Trigonal Pd9AgAu2 from first principles

This crystal was built from Pd3Ag (Pm-3m) by replacing 66.7% of the Ag by Au in an ordered pattern.

The geometry is from r2SCAN (500 eV cutoff) under symmetry constraints. Values from the hybrid HSE06, PBEsol and the machine-learned potential PET-OMat-S follow a separate relaxation.

Computing times, on virtual CPUs of a shared Intel Xeon server
Method | k-points | One run
r2SCAN | 6×6×4 | 1.9 min on 1 CPU
PBEsol | 6×6×4 | 57 s on 1 CPU
r2SCAN+SOC | 6×6×4 | 2.8 min on 2 CPUs
HSE06 | 6×6×4 | 2.6 min on 8 CPUs
PET-OMat-S | n/a | under 1 s on 1 CPU
One run is the wall time to compute the 12-atom cell from scratch, at fixed geometry with those k-points, plus any analysis of its bands, orbitals and charges, which differs between methods.

HSE06 tends to make a metal's bands too wide and its moments too large, so a GGA is often nearer to measurement. The density of states is a broadened average over interpolated bands, and can be 20% or more from the value at the Fermi level itself.

Property | Method and value
Formation energy (eV/atom) | r2SCAN gives −0.062, HSE06 gives −0.084, PBEsol gives −0.044, PET-OMat-S gives −0.057
Volume per atom (Å³) | r2SCAN gives 15.50, HSE06 gives 15.54, PBEsol gives 15.09, PET-OMat-S gives 15.90
Bulk modulus (GPa) | PBEsol gives 192, PET-OMat-S gives 157
Density of states within 0.4 eV of E_F (states/eV per atom) | r2SCAN gives 1.14, HSE06 gives 0.76, PBEsol gives 1.24

It has no band gap in r2SCAN, and the states at the Fermi level are mainly Pd d. It has none in HSE06 either.

At 0 K, r2SCAN finds no imaginary vibration at the zone centre.

Trigonal, P-3m1 (No. 164), with a = 5.590 Å, c = 6.874 Å
Pd 3f (0, 1/2, 1/2), 6i (0.3337, 0.1669, 0.166)
Au 2d (1/3, 2/3, 0.169)
Ag 1b (0, 0, 1/2)